Relaxed structures: Ga3Al2As4Sb

Biaxial strain was applied to Ga3Al2As4Sb in the (0001) plane. Positive strain is tensile. Indices refer to the conventional cell of the ordered crystal (R3m). The atoms and the rest of the lattice relaxed, so that the only stress is the imposed one.

Ga3Al2As4Sb (R3m), relaxed in LDA (CP2K):
{"group": "R3m", "cell": {"a": 4.043, "c": 49.526}, "sites": [["Al", "3a", 0, 0, 0.5983], ["Al", "3a", 0, 0, 0.9968], ["As", "3a", 0, 0, 0.2493], ["As", "3a", 0, 0, 0.4524], ["As", "3a", 0, 0, 0.6477], ["As", "3a", 0, 0, 0.8507], ["Ga", "3a", 0, 0, 0.1999], ["Ga", "3a", 0, 0, 0.4034], ["Ga", "3a", 0, 0, 0.8015], ["Sb", "3a", 0, 0, 0.05]]}

Ga3Al2As4Sb (R3m), +0.8% biaxial strain in the (0001) plane, relaxed in PBEsol (VASP):
{"group": "R3m", "cell": {"a": 4.107, "c": 49.76}, "sites": [["Al", "3a", 0, 0, 0.5981], ["Al", "3a", 0, 0, 0.9966], ["As", "3a", 0, 0, 0.2493], ["As", "3a", 0, 0, 0.4526], ["As", "3a", 0, 0, 0.6477], ["As", "3a", 0, 0, 0.8508], ["Ga", "3a", 0, 0, 0.1998], ["Ga", "3a", 0, 0, 0.4035], ["Ga", "3a", 0, 0, 0.8014], ["Sb", "3a", 0, 0, 0.0501]]}

Ga3Al2As4Sb (R3m), +0.8% biaxial strain in the (0001) plane, relaxed in LDA (CP2K):
{"group": "R3m", "cell": {"a": 4.075, "c": 49.342}, "sites": [["Al", "3a", 0, 0, 0.0033], ["Al", "3a", 0, 0, 0.4018], ["As", "3a", 0, 0, 0.1492], ["As", "3a", 0, 0, 0.3522], ["As", "3a", 0, 0, 0.5475], ["As", "3a", 0, 0, 0.7506], ["Ga", "3a", 0, 0, 0.1986], ["Ga", "3a", 0, 0, 0.5967], ["Ga", "3a", 0, 0, 0.8002], ["Sb", "3a", 0, 0, 0.9499]]}

Ga3Al2As4Sb (R3m), +1.6% biaxial strain in the (0001) plane, relaxed in PBEsol (VASP):
{"group": "R3m", "cell": {"a": 4.14, "c": 49.571}, "sites": [["Al", "3a", 0, 0, 0.598], ["Al", "3a", 0, 0, 0.9965], ["As", "3a", 0, 0, 0.2495], ["As", "3a", 0, 0, 0.4526], ["As", "3a", 0, 0, 0.6478], ["As", "3a", 0, 0, 0.8509], ["Ga", "3a", 0, 0, 0.1997], ["Ga", "3a", 0, 0, 0.4033], ["Ga", "3a", 0, 0, 0.8013], ["Sb", "3a", 0, 0, 0.0502]]}

Ga3Al2As4Sb (R3m), +1.6% biaxial strain in the (0001) plane, relaxed in LDA (CP2K):
{"group": "R3m", "cell": {"a": 4.107, "c": 49.165}, "sites": [["Al", "3a", 0, 0, 0.5981], ["Al", "3a", 0, 0, 0.9966], ["As", "3a", 0, 0, 0.2496], ["As", "3a", 0, 0, 0.4525], ["As", "3a", 0, 0, 0.6479], ["As", "3a", 0, 0, 0.8509], ["Ga", "3a", 0, 0, 0.1997], ["Ga", "3a", 0, 0, 0.4031], ["Ga", "3a", 0, 0, 0.8013], ["Sb", "3a", 0, 0, 0.0502]]}

Ga3Al2As4Sb (R3m), +2.4% biaxial strain in the (0001) plane, relaxed in PBEsol (VASP):
{"group": "R3m", "cell": {"a": 4.172, "c": 49.384}, "sites": [["Al", "3a", 0, 0, 0.598], ["Al", "3a", 0, 0, 0.9964], ["As", "3a", 0, 0, 0.2496], ["As", "3a", 0, 0, 0.4527], ["As", "3a", 0, 0, 0.648], ["As", "3a", 0, 0, 0.851], ["Ga", "3a", 0, 0, 0.1996], ["Ga", "3a", 0, 0, 0.4032], ["Ga", "3a", 0, 0, 0.8012], ["Sb", "3a", 0, 0, 0.0504]]}

Ga3Al2As4Sb (R3m), +2.4% biaxial strain in the (0001) plane, relaxed in LDA (CP2K):
{"group": "R3m", "cell": {"a": 4.14, "c": 48.989}, "sites": [["Al", "3a", 0, 0, 0.0035], ["Al", "3a", 0, 0, 0.402], ["As", "3a", 0, 0, 0.149], ["As", "3a", 0, 0, 0.352], ["As", "3a", 0, 0, 0.5474], ["As", "3a", 0, 0, 0.7503], ["Ga", "3a", 0, 0, 0.1988], ["Ga", "3a", 0, 0, 0.597], ["Ga", "3a", 0, 0, 0.8003], ["Sb", "3a", 0, 0, 0.9497]]}

Ga3Al2As4Sb (R3m), +2.4% biaxial strain in the (0001) plane, other dimensions held, relaxed in PBEsol (VASP):
{"group": "R3m", "cell": {"a": 4.172, "c": 49.956}, "sites": [["Al", "3a", 0, 0, 0.5981], ["Al", "3a", 0, 0, 0.9965], ["As", "3a", 0, 0, 0.2494], ["As", "3a", 0, 0, 0.4526], ["As", "3a", 0, 0, 0.6478], ["As", "3a", 0, 0, 0.8509], ["Ga", "3a", 0, 0, 0.1997], ["Ga", "3a", 0, 0, 0.4033], ["Ga", "3a", 0, 0, 0.8013], ["Sb", "3a", 0, 0, 0.0503]]}

Ga3Al2As4Sb (R3m), +2.4% biaxial strain in the (0001) plane, other dimensions held, relaxed in LDA (CP2K):
{"group": "R3m", "cell": {"a": 4.14, "c": 49.525}, "sites": [["Al", "3a", 0, 0, 0.0033], ["Al", "3a", 0, 0, 0.4019], ["As", "3a", 0, 0, 0.1491], ["As", "3a", 0, 0, 0.3521], ["As", "3a", 0, 0, 0.5475], ["As", "3a", 0, 0, 0.7505], ["Ga", "3a", 0, 0, 0.1987], ["Ga", "3a", 0, 0, 0.5969], ["Ga", "3a", 0, 0, 0.8002], ["Sb", "3a", 0, 0, 0.9497]]}
